Computed properties of Ni8Al4Bi3Sb (Cm)

Ni8Al4Bi3Sb was modelled from Ni2AlBi (Pmn21; itself made from NiGe by substitution) by replacing 25% of the Bi by Sb in an ordered pattern.

Method
LDA: plane-wave DFT (VASP), gave the structure
PET-OMat-S: machine-learned potential, relaxed for itself

Computing times, on virtual CPUs of a shared server
Method | k-points | One run
LDA (VASP) | 5×5×5 | 2.3 min on 6 CPUs
r2SCAN (VASP) | 5×5×5 | 6.1 min on 12 CPUs
PET-OMat-S | n/a | under 1 s on 1 CPU
One run is the wall time to compute the 16-atom cell from scratch, at fixed geometry with those k-points, plus any analysis of its bands, orbitals and charges, which differs between methods.

The density of states is a broadened average over interpolated bands, and can be 20% or more from the value at the Fermi level itself. The properties listed below are for a state with no moment on Ni.

Structure
data_Ni8Al4Bi3Sb
_symmetry_space_group_name_H-M 'Cm'
_symmetry_Int_Tables_number 8
_cell_length_a 10.3
_cell_length_b 7.793
_cell_length_c 7.777
_cell_angle_alpha 90
_cell_angle_beta 131.21
_cell_angle_gamma 90
loop_
_atom_site_label
_atom_site_fract_x
_atom_site_fract_y
_atom_site_fract_z
Al1 0.4697 0.2498 0.574
Al2 0.6406 0 0.4262
Al3 0.1482 0 0.4304
Ni1 0.9439 0 0.7331
Ni2 0.4534 0 0.7397
Ni3 0.2646 0.2538 0.6814
Ni4 0.838 0 0.3195
Ni5 0.3405 0 0.3244
Ni6 0.4585 0.2545 0.2586
Sb1 0.7714 0 0.9189
Bi1 0.2714 0 0.918
Bi2 0.1036 0.249 0.0809

Properties
Formation energy (eV/atom): LDA gives −0.256, PET-OMat-S gives −0.203
Volume per atom (Å³): LDA gives 14.68, PET-OMat-S gives 15.62
Bulk modulus (GPa): PET-OMat-S gives 111
Density of states within 0.4 eV of E_F (states/eV per atom): LDA gives 0.45

It has no band gap in LDA, and the states at the Fermi level are mainly Ni d.

Stability
At 0 K, PET-OMat-S finds no imaginary vibration in a supercell of 64 atoms. Its LDA energy of mixing from Ni2AlBi and Ni2AlSb in the Pmn21 structure is +8 meV/atom.